Relaxed structures: Mo2RuSe4

In Mo2RuSe4, one Se atom in 16 (site 4 of 4) was replaced by S or Te. All runs used one cell of 28 atoms, in which the atoms and the lattice relaxed.

Mo2RuSe4 (P-1), relaxed in HSE06:
{"group": "P-1", "cell": {"a": 6.673, "b": 6.679, "c": 6.796, "alpha": 92.24, "beta": 94.07, "gamma": 93.88}, "sites": [["Mo", "2i", 0.0837, 0.7611, 0.4479], ["Mo", "2i", 0.2618, 0.4591, 0.5896], ["Ru", "2i", 0.0522, 0.4099, 0.238], ["Se", "2i", 0.1201, 0.2882, 0.8816], ["Se", "2i", 0.2308, 0.1314, 0.3816], ["Se", "2i", 0.2739, 0.7867, 0.7812], ["Se", "2i", 0.3704, 0.6256, 0.2721]]}

Mo2RuSe4 (P-1), relaxed in PBEsol:
{"group": "P-1", "cell": {"a": 6.6, "b": 6.609, "c": 6.691, "alpha": 91.75, "beta": 94.26, "gamma": 93.82}, "sites": [["Mo", "2i", 0.0834, 0.7681, 0.4475], ["Mo", "2i", 0.2692, 0.4585, 0.59], ["Ru", "2i", 0.0495, 0.4126, 0.2336], ["Se", "2i", 0.1281, 0.2773, 0.8832], ["Se", "2i", 0.2364, 0.1323, 0.3764], ["Se", "2i", 0.2803, 0.789, 0.7861], ["Se", "2i", 0.3692, 0.6318, 0.2645]]}

Mo2RuSe4 (P-1), relaxed in r2SCAN+D3(BJ):
{"group": "P-1", "cell": {"a": 6.638, "b": 6.642, "c": 6.741, "alpha": 92.1, "beta": 94.66, "gamma": 94.14}, "sites": [["Mo", "2i", 0.0845, 0.7653, 0.4486], ["Mo", "2i", 0.2664, 0.4594, 0.5911], ["Ru", "2i", 0.0488, 0.4111, 0.2352], ["Se", "2i", 0.1265, 0.2799, 0.8835], ["Se", "2i", 0.2338, 0.1313, 0.3779], ["Se", "2i", 0.2817, 0.7905, 0.7873], ["Se", "2i", 0.3699, 0.6301, 0.2677]]}

S substituting for Se (site 4 of 4) in Mo2RuSe4 (P-1), 1 in 16, relaxed in HSE06:
28
Lattice="-6.1995 -6.6798 0.0197 6.1043 -0.2715 6.7655 -0.9555 6.3697 6.7474" pbc="T T T"
S -4.205 -2.664 1.997
Se 1.295 0.756 2.585
Mo -1.798 -3.176 2.778
Mo 0.402 -1.718 3.025
Mo -0.94 1.428 3.72
Mo -4.956 -3.798 4.014
Se -1.821 -1.049 4.179
Se -2.558 -4.389 4.959
Ru -0.995 3.711 5.143
Ru -0.569 -2.945 5.156
Se -5.116 -1.667 5.312
Se 1.508 -1.64 5.283
Se 0.667 -4.982 5.974
Se 0.21 1.654 5.967
Se -1.74 4.416 7.545
Se -1.241 -2.235 7.566
Se -2.58 1.065 8.234
Se 4.103 1.098 8.213
Ru -0.014 -4.28 8.393
Ru -0.504 2.371 8.357
Se 1.503 3.803 8.58
Se 0.758 0.475 9.334
Mo 3.931 3.218 9.514
Mo -0.074 -2.015 9.804
Mo -1.476 1.145 10.489
Mo 0.707 2.605 10.732
Se -2.319 -1.34 10.935
Se 3.112 2.012 11.666

S substituting for Se (site 4 of 4) in Mo2RuSe4 (P-1), 1 in 16, relaxed in PBEsol:
28
Lattice="-6.1377 -6.6181 0.0007 6.0268 -0.2348 6.6531 -0.9482 6.3319 6.6728" pbc="T T T"
S -4.171 -2.595 1.919
Se 1.32 0.765 2.513
Mo -1.838 -3.128 2.72
Mo 0.386 -1.64 2.968
Mo -0.927 1.382 3.673
Mo -4.863 -3.752 3.949
Se -1.848 -1.028 4.148
Se -2.532 -4.369 4.92
Ru -0.557 -2.912 5.093
Ru -0.971 3.675 5.111
Se 1.518 -1.587 5.227
Se -5.032 -1.619 5.264
Se 0.701 -4.977 5.872
Se 0.257 1.589 5.894
Se -1.298 -2.111 7.432
Se -1.786 4.471 7.44
Se -2.599 1.073 8.084
Se 4.012 1.112 8.054
Ru -0.045 -4.184 8.22
Ru -0.524 2.4 8.212
Se 1.471 3.843 8.414
Se 0.775 0.515 9.159
Mo 3.83 3.232 9.375
Mo -0.094 -1.907 9.644
Mo -1.468 1.129 10.34
Mo 0.735 2.62 10.581
Se -2.35 -1.289 10.802
Se 3.071 2 11.544

S substituting for Se (site 4 of 4) in Mo2RuSe4 (P-1), 1 in 16, relaxed in r2SCAN:
28
Lattice="-6.2204 -6.7049 0.0315 6.1141 -0.2745 6.7636 -0.9852 6.4063 6.7695" pbc="T T T"
S -4.227 -2.665 2.004
Se 1.291 0.757 2.584
Mo -1.821 -3.184 2.778
Mo 0.402 -1.715 3.031
Mo -0.96 1.43 3.733
Mo -4.975 -3.809 4.04
Se -1.838 -1.046 4.196
Se -2.579 -4.411 4.975
Ru -0.571 -2.96 5.165
Ru -1.005 3.729 5.158
Se -5.133 -1.662 5.349
Se 1.52 -1.645 5.308
Se 0.672 -5.023 5.988
Se 0.207 1.648 5.987
Se -1.279 -2.219 7.577
Se -1.787 4.464 7.564
Se -2.633 1.077 8.244
Se 4.079 1.102 8.208
Ru -0.045 -4.291 8.409
Ru -0.542 2.395 8.38
Se 1.484 3.833 8.596
Se 0.734 0.48 9.35
Mo 3.91 3.239 9.52
Mo -0.093 -2.008 9.823
Mo -1.517 1.151 10.516
Mo 0.688 2.622 10.764
Se -2.355 -1.333 10.968
Se 3.092 2.021 11.689

S substituting for Se (site 4 of 4) in Mo2RuSe4 (P-1), 1 in 16, relaxed in r2SCAN+D3(BJ):
28
Lattice="-6.1536 -6.6311 0.047 6.0352 -0.2753 6.6679 -1.0028 6.346 6.698" pbc="T T T"
S -4.194 -2.61 1.968
Se 1.291 0.751 2.531
Mo -1.828 -3.151 2.745
Mo 0.39 -1.679 2.999
Mo -0.962 1.401 3.69
Mo -4.917 -3.761 4.01
Se -1.853 -1.035 4.172
Se -2.559 -4.387 4.949
Ru -0.568 -2.932 5.127
Ru -1.004 3.691 5.125
Se -5.067 -1.619 5.329
Se 1.521 -1.612 5.273
Se 0.684 -5.007 5.924
Se 0.219 1.596 5.926
Se -1.321 -2.155 7.486
Se -1.828 4.461 7.476
Se -2.662 1.056 8.13
Se 3.983 1.072 8.076
Ru -0.077 -4.24 8.291
Ru -0.574 2.379 8.266
Se 1.435 3.822 8.471
Se 0.721 0.481 9.221
Mo 3.821 3.203 9.397
Mo -0.122 -1.965 9.714
Mo -1.533 1.128 10.397
Mo 0.665 2.603 10.645
Se -2.386 -1.315 10.87
Se 3.031 1.977 11.573

Te substituting for Se (site 4 of 4) in Mo2RuSe4 (P-1), 1 in 16, relaxed in HSE06:
28
Lattice="-6.2554 -6.6441 -0.0424 6.2663 -0.3078 6.8572 -0.9538 6.3887 6.7818" pbc="T T T"
Se 1.28 0.777 2.603
Mo -1.68 -3.179 2.791
Mo 0.494 -1.725 3.06
Mo -0.954 1.443 3.757
Mo -5.013 -3.746 3.963
Se -1.753 -1.057 4.198
Se -2.55 -4.358 4.91
Ru -0.517 -2.952 5.191
Se -5.186 -1.616 5.247
Ru -1.008 3.72 5.17
Se 1.561 -1.639 5.318
Se 0.696 -5.004 6.013
Se 0.239 1.686 5.986
Se -1.211 -2.254 7.616
Se -1.604 4.423 7.596
Se -2.477 1.076 8.284
Ru 0.015 -4.299 8.424
Se 4.19 1.037 8.367
Ru -0.398 2.38 8.427
Te 2.149 -2.777 8.493
Se 1.616 3.799 8.682
Se 0.825 0.487 9.424
Mo 4.04 3.179 9.647
Mo -0.033 -1.999 9.853
Mo -1.41 1.152 10.554
Mo 0.781 2.606 10.828
Se -2.26 -1.339 11.014
Se 3.233 1.989 11.795

Te substituting for Se (site 4 of 4) in Mo2RuSe4 (P-1), 1 in 16, relaxed in PBEsol:
28
Lattice="-6.1814 -6.5721 -0.0623 6.1937 -0.2847 6.7601 -0.9423 6.3401 6.7048" pbc="T T T"
Se 1.307 0.785 2.53
Mo -1.707 -3.139 2.746
Mo 0.482 -1.651 3.006
Mo -0.938 1.391 3.711
Mo -4.902 -3.694 3.895
Se -1.775 -1.041 4.175
Se -2.517 -4.339 4.883
Ru -0.492 -2.921 5.136
Ru -0.981 3.677 5.133
Se -5.089 -1.564 5.196
Se 1.582 -1.58 5.258
Se 0.745 -4.999 5.921
Se 0.289 1.619 5.914
Se -1.246 -2.139 7.495
Se -1.638 4.466 7.494
Se -2.485 1.067 8.144
Se 4.104 1.028 8.225
Ru 0 -4.21 8.267
Te 2.122 -2.679 8.315
Ru -0.409 2.395 8.289
Se 1.595 3.826 8.516
Se 0.86 0.517 9.253
Mo 3.942 3.173 9.52
Mo -0.038 -1.901 9.707
Mo -1.387 1.124 10.411
Mo 0.825 2.61 10.681
Se -2.274 -1.299 10.892
Se 3.197 1.96 11.684

Te substituting for Se (site 4 of 4) in Mo2RuSe4 (P-1), 1 in 16, relaxed in r2SCAN:
28
Lattice="-6.2758 -6.6628 -0.0366 6.2859 -0.3138 6.866 -0.9792 6.4217 6.807" pbc="T T T"
Se 1.281 0.779 2.604
Mo -1.697 -3.188 2.796
Mo 0.498 -1.722 3.064
Mo -0.971 1.444 3.769
Mo -5.029 -3.753 3.986
Se -1.765 -1.055 4.218
Se -2.567 -4.377 4.932
Ru -0.511 -2.965 5.202
Ru -1.016 3.734 5.186
Se -5.201 -1.609 5.282
Se 1.581 -1.638 5.335
Se 0.709 -5.042 6.029
Se 0.238 1.676 6.009
Se -1.237 -2.236 7.634
Se -1.643 4.47 7.618
Se -2.523 1.084 8.303
Ru -0.002 -4.304 8.448
Se 4.18 1.036 8.371
Te 2.153 -2.776 8.513
Ru -0.43 2.401 8.456
Se 1.607 3.825 8.7
Se 0.81 0.493 9.444
Mo 4.029 3.193 9.663
Mo -0.043 -1.991 9.881
Mo -1.442 1.157 10.588
Mo 0.773 2.622 10.863
Se -2.287 -1.333 11.054
Se 3.223 1.992 11.827

Te substituting for Se (site 4 of 4) in Mo2RuSe4 (P-1), 1 in 16, relaxed in r2SCAN+D3(BJ):
28
Lattice="-6.1991 -6.581 -0.0264 6.2098 -0.3207 6.7804 -0.9916 6.3558 6.7348" pbc="T T T"
Se 1.288 0.773 2.55
Mo -1.699 -3.157 2.769
Mo 0.489 -1.685 3.031
Mo -0.969 1.411 3.725
Mo -4.955 -3.7 3.954
Se -1.778 -1.044 4.199
Se -2.54 -4.352 4.914
Ru -0.499 -2.935 5.166
Ru -1.012 3.692 5.151
Se -5.124 -1.561 5.259
Se 1.589 -1.596 5.291
Se 0.25 1.621 5.948
Se 0.731 -5.025 5.967
Se -1.26 -2.172 7.547
Se -1.676 4.462 7.533
Se 4.092 0.997 8.246
Se -2.545 1.055 8.194
Ru -0.016 -4.254 8.335
Ru -0.454 2.38 8.344
Te 2.119 -2.723 8.391
Se 1.567 3.809 8.571
Se 0.809 0.492 9.316
Mo 3.946 3.149 9.549
Mo -0.055 -1.95 9.779
Mo -1.445 1.129 10.472
Mo 0.763 2.599 10.743
Se -2.304 -1.318 10.96
Se 3.166 1.94 11.718
